Relaxed structures: Pt2AgCu5

In Pt2AgCu5, every Pt atom was replaced by Al or Ru. Each began in the structure of Pt2AgCu5, and the atoms and the lattice relaxed within its symmetry.

Pt2AgCu5 (P4/mmm), relaxed in PBEsol (our DFT code):
{"group": "P4/mmm", "cell": {"a": 3.831, "c": 7.071}, "sites": [["Ag", "1d", 0.5, 0.5, 0.5], ["Cu", "1c", 0.5, 0.5, 0], ["Cu", "4i", 0, 0.5, 0.242], ["Pt", "1a", 0, 0, 0], ["Pt", "1b", 0, 0, 0.5]]}

Pt2AgCu5 (P4/mmm), relaxed in MS1 (VASP):
{"group": "P4/mmm", "cell": {"a": 3.807, "c": 7.097}, "sites": [["Ag", "1d", 0.5, 0.5, 0.5], ["Cu", "1c", 0.5, 0.5, 0], ["Cu", "4i", 0, 0.5, 0.2414], ["Pt", "1a", 0, 0, 0], ["Pt", "1b", 0, 0, 0.5]]}

Pt2AgCu5 (P4/mmm), relaxed in r2SCAN+SOC (our DFT code):
{"group": "P4/mmm", "cell": {"a": 3.856, "c": 7.091}, "sites": [["Ag", "1d", 0.5, 0.5, 0.5], ["Cu", "1c", 0.5, 0.5, 0], ["Cu", "4i", 0, 0.5, 0.2414], ["Pt", "1a", 0, 0, 0], ["Pt", "1b", 0, 0, 0.5]]}

Al2AgCu5 (P4/mmm), relaxed in PBEsol (our DFT code):
{"group": "P4/mmm", "cell": {"a": 3.75, "c": 7.235}, "sites": [["Ag", "1d", 0.5, 0.5, 0.5], ["Al", "1a", 0, 0, 0], ["Al", "1b", 0, 0, 0.5], ["Cu", "1c", 0.5, 0.5, 0], ["Cu", "4i", 0, 0.5, 0.2381]]}

Al2AgCu5 (P4/mmm), relaxed in MS1 (VASP):
{"group": "P4/mmm", "cell": {"a": 3.735, "c": 7.258}, "sites": [["Ag", "1d", 0.5, 0.5, 0.5], ["Al", "1a", 0, 0, 0], ["Al", "1b", 0, 0, 0.5], ["Cu", "1c", 0.5, 0.5, 0], ["Cu", "4i", 0, 0.5, 0.2388]]}

Al2AgCu5 (P4/mmm), relaxed in r2SCAN+SOC (our DFT code):
{"group": "P4/mmm", "cell": {"a": 3.78, "c": 7.199}, "sites": [["Ag", "1d", 0.5, 0.5, 0.5], ["Al", "1a", 0, 0, 0], ["Al", "1b", 0, 0, 0.5], ["Cu", "1c", 0.5, 0.5, 0], ["Cu", "4i", 0, 0.5, 0.2375]]}

Ru2AgCu5 (P4/mmm), unstable to distortion according to a learned potential, relaxed in PBEsol (our DFT code):
{"group": "P4/mmm", "cell": {"a": 4.42, "c": 5.183}, "sites": [["Ag", "1d", 0.5, 0.5, 0.5], ["Cu", "1c", 0.5, 0.5, 0], ["Cu", "4i", 0, 0.5, 0.241], ["Ru", "1a", 0, 0, 0], ["Ru", "1b", 0, 0, 0.5]]}

Ru2AgCu5 (P4/mmm), unstable to distortion according to a learned potential, relaxed in MS1 (VASP):
{"group": "P4/mmm", "cell": {"a": 4.445, "c": 5.153}, "sites": [["Ag", "1d", 0.5, 0.5, 0.5], ["Cu", "1c", 0.5, 0.5, 0], ["Cu", "4i", 0, 0.5, 0.2413], ["Ru", "1a", 0, 0, 0], ["Ru", "1b", 0, 0, 0.5]]}

Ru2AgCu5 (P4/mmm), unstable to distortion according to a learned potential, relaxed in r2SCAN+SOC (our DFT code):
{"group": "P4/mmm", "cell": {"a": 4.451, "c": 5.191}, "sites": [["Ag", "1d", 0.5, 0.5, 0.5], ["Cu", "1c", 0.5, 0.5, 0], ["Cu", "4i", 0, 0.5, 0.2412], ["Ru", "1a", 0, 0, 0], ["Ru", "1b", 0, 0, 0.5]]}
